Relaxed structures: In2Ga2AlP5

In In2Ga2AlP5, one In atom in 6 (site 1 of 2) was replaced by Mg or Hf. All runs used one cell of 30 atoms, in which the atoms and the lattice relaxed.

Mg substituting for In (site 1 of 2) in In2Ga2AlP5 (Cm), 1 in 6, spin-polarized, relaxed in PBEsol (VASP):
30
Lattice="-5.9146 -3.4148 -0.0117 -5.9215 3.4269 -0.0058 -1.9954 -1.152 -16.3613" pbc="T T T"
P -5.867 -1.177 -14.097
P -2.037 -1.176 -14.093
P -9.874 -1.066 -14.103
In -7.911 -2.282 -13.176
In -5.939 1.131 -13.171
Mg -3.962 -2.288 -13.017
P -7.896 -2.276 -10.6
P -5.927 1.141 -10.594
P -3.95 -2.28 -10.528
Ga -5.92 -3.418 -9.844
Ga -7.908 0.005 -9.841
Ga -3.956 -0.009 -9.835
P -5.929 -3.423 -7.482
P -7.882 0 -7.48
P -3.948 0.016 -7.474
In -9.872 -1.125 -6.479
In -5.917 -1.145 -6.473
In -1.99 -1.149 -6.467
P -9.87 -1.132 -3.945
P -5.922 -1.14 -3.94
P -1.982 -1.144 -3.934
Al -7.899 -2.279 -3.198
Al -3.954 -2.283 -3.184
Al -5.93 1.14 -3.192
P -7.898 -2.28 -0.84
P -3.949 -2.28 -0.827
P -5.931 1.142 -0.834
Ga -7.902 -0.007 -0.067
Ga -3.964 0.002 -0.061
Ga -0.009 -0.005 -0.062

Hf substituting for In (site 1 of 2) in In2Ga2AlP5 (Cm), 1 in 6, spin-polarized, relaxed in PBEsol (VASP):
30
Lattice="-5.9637 -3.4432 -0.006 -5.9576 3.4326 -0.003 -2.0003 -1.1549 -16.286" pbc="T T T"
P -5.9 -1.197 -14.031
P -2.085 -1.204 -14.028
P -9.945 -1.079 -14.034
In -7.955 -2.311 -13.068
In -5.973 1.142 -13.065
Hf -3.996 -2.307 -12.942
P -7.955 -2.301 -10.52
P -5.965 1.137 -10.517
P -3.983 -2.3 -10.427
Ga -5.988 -3.457 -9.774
Ga -7.933 -0.019 -9.773
Ga -3.977 0.015 -9.77
P -5.977 -3.451 -7.427
P -7.944 -0.012 -7.426
P -3.976 0.003 -7.423
In -5.959 -1.156 -6.468
In -1.996 -1.152 -6.458
In -9.939 -1.15 -6.471
P -9.937 -1.153 -3.922
P -5.961 -1.153 -3.919
P -1.992 -1.15 -3.908
Al -7.95 -2.297 -3.197
Al -3.98 -2.298 -3.186
Al -5.958 1.139 -3.194
P -7.953 -2.297 -0.826
P -3.982 -2.299 -0.817
P -5.96 1.137 -0.823
Ga -5.968 -3.446 -0.119
Ga -7.948 -0.008 -0.119
Ga -3.974 -0.003 -0.116
